Relaxed structures: MgCdZnO3

In MgCdZnO3 at 8 GPa, every Cd atom was replaced by Cu, Sn or Hg. Each began in the structure of MgCdZnO3, and the atoms and the lattice relaxed at 8 GPa within its symmetry.

MgCuZnO3 (Cm), at 8 GPa, spin-polarized, relaxed in PBEsol (VASP):
{"group": "Cm", "cell": {"a": 11.031, "b": 3.57, "c": 3.219, "beta": 106.13}, "sites": [["Cu", "2a", 0.4982, 0.5, 0.981], ["Mg", "2a", 0.16, 0.5, 0.6803], ["O", "2a", 0.0024, 0.5, 0.1887], ["O", "2a", 0.1694, 0, 0.95], ["O", "2a", 0.3297, 0.5, 0.6032], ["Zn", "2a", 0.3403, 0, 0.3468]]}

MgSnZnO3 (Cm), at 8 GPa, relaxed in PBEsol (VASP):
{"group": "Cm", "cell": {"a": 11.29, "b": 3.168, "c": 4.754, "beta": 114.37}, "sites": [["Mg", "2a", 0.3302, 0, 0.3364], ["O", "2a", 0.1936, 0, 0.9268], ["O", "2a", 0.3083, 0.5, 0.5388], ["O", "2a", 0.4992, 0, 0.3092], ["Sn", "2a", 0.001, 0, 0.969], ["Zn", "2a", 0.1679, 0.5, 0.6698]]}

MgHgZnO3 (Cm), at 8 GPa, relaxed in PBEsol (VASP):
{"group": "Cm", "cell": {"a": 11.02, "b": 3.236, "c": 4.712, "beta": 115.06}, "sites": [["Hg", "2a", 0.4988, 0.5, 0.9796], ["Mg", "2a", 0.3297, 0, 0.3332], ["O", "2a", 0.0001, 0.5, 0.3129], ["O", "2a", 0.1871, 0, 0.9152], ["O", "2a", 0.3141, 0.5, 0.5381], ["Zn", "2a", 0.1702, 0.5, 0.6709]]}
